Relaxed structures: ZrSn2S6

One point defect at a time was put into a sheet of ZrSn2S6: S vacancy (next to 2 Sn and 1 Zr); Sn vacancy. The perfect cell has 27 atoms. Its lattice was held, and the atoms relaxed.

A neutral S vacancy (next to 2 Sn and 1 Zr) in a sheet of ZrSn2S6, 27-atom cell, relaxed in r2SCAN (VASP):
26
Lattice="2.0672 -10.8184 0 8.4019 7.2122 0 0 0 15.9682" pbc="T T F"
S 7.882 -2.277 6.344
S 2.599 -6.772 6.351
S 7.34 1.43 6.499
S 5.259 -4.565 6.554
S 1.673 -3.267 6.625
S 4.464 -0.859 6.615
S 3.841 2.563 6.605
S 6.76 5.016 6.559
Sn 1.903 -9.164 7.486
Sn 1.117 -5.459 7.893
Sn 6.746 -0.646 7.876
Zr 4.492 -6.58 8.046
Sn 7.386 -4.176 7.976
Zr 3.932 -2.971 7.956
Sn 5.968 3.028 7.959
Sn 8.667 5.217 8.311
Zr 3.413 0.748 8.363
S 8.963 -0.381 9.149
S 6.708 -6.168 9.407
S 9.446 -3.841 9.438
S 6.007 -2.528 9.442
S 2.409 -1.308 9.44
S 3.946 -8.512 9.503
S 3.157 -4.916 9.45
S 8.068 3.193 9.537
S 5.491 0.991 9.577

A neutral S vacancy (next to 2 Sn and 1 Zr) in a sheet of ZrSn2S6, 27-atom cell, relaxed in PBEsol (VASP):
26
Lattice="2.0481 -10.7185 0 8.324 7.1455 0 0 0 15.9682" pbc="T T F"
S 2.61 -6.723 6.341
S 7.806 -2.262 6.331
S 5.193 -4.533 6.545
S 7.274 1.414 6.475
S 6.709 4.978 6.546
S 1.673 -3.242 6.619
S 4.402 -0.837 6.602
S 3.78 2.549 6.605
Sn 1.897 -9.092 7.508
Sn 1.116 -5.415 7.882
Sn 6.681 -0.639 7.87
Sn 5.909 2.998 7.948
Sn 7.309 -4.136 7.974
Zr 3.912 -2.938 7.955
Zr 4.437 -6.507 8.074
Sn 8.592 5.171 8.31
Zr 3.389 0.745 8.357
S 8.892 -0.391 9.159
S 6.638 -6.114 9.415
S 2.401 -1.293 9.442
S 3.875 -8.447 9.497
S 3.139 -4.847 9.469
S 9.354 -3.789 9.451
S 5.937 -2.494 9.46
S 7.992 3.147 9.54
S 5.445 0.975 9.586

A neutral Sn vacancy in a sheet of ZrSn2S6, 27-atom cell, relaxed in r2SCAN (VASP):
26
Lattice="2.0672 -10.8184 0 8.4019 7.2122 0 0 0 15.9682" pbc="T T F"
S 2.473 -6.912 6.339
S 1.758 -3.402 6.306
S 1.128 0.125 6.339
S 5.379 -4.591 6.537
S 4.685 -0.961 6.537
S 3.915 2.617 6.5
S 7.323 1.323 6.556
S 6.605 5.076 6.556
Sn 1.141 -5.422 7.751
Zr 3.776 -3.016 7.805
Sn 0.44 -1.752 7.751
Zr 4.38 -6.723 7.882
Zr 2.971 0.652 7.882
S 9.449 -1.932 8.012
Sn 5.946 3.005 8.004
Sn 7.204 -4.429 8.214
Sn 6.441 -0.44 8.214
S 3.143 -4.968 9.34
S 9.361 -3.587 9.28
S 2.468 -1.436 9.34
S 8.757 -0.427 9.28
S 8.154 3.427 9.274
S 3.968 -8.586 9.39
S 5.955 -2.6 9.407
S 6.603 -6.331 9.555
S 5.182 1.108 9.555

A neutral Sn vacancy in a sheet of ZrSn2S6, 27-atom cell, relaxed in PBEsol (VASP):
26
Lattice="2.0481 -10.7185 0 8.324 7.1455 0 0 0 15.9682" pbc="T T F"
S 1.692 -3.38 6.3
S 2.406 -6.928 6.383
S 1.048 0.181 6.383
S 5.325 -4.563 6.504
S 4.633 -0.941 6.504
S 3.875 2.592 6.481
S 7.256 1.318 6.559
S 6.548 5.023 6.559
Zr 3.716 -2.993 7.716
Sn 1.13 -5.388 7.814
Sn 0.429 -1.72 7.814
Zr 4.351 -6.654 7.863
Zr 2.956 0.643 7.863
S 9.475 -1.893 7.986
Sn 5.886 2.976 8.015
Sn 7.145 -4.382 8.207
Sn 6.391 -0.439 8.207
S 3.162 -4.897 9.332
S 9.294 -3.541 9.297
S 2.499 -1.428 9.332
S 8.699 -0.428 9.297
S 8.076 3.395 9.323
S 3.95 -8.503 9.381
S 5.866 -2.582 9.38
S 6.505 -6.275 9.554
S 5.098 1.086 9.554
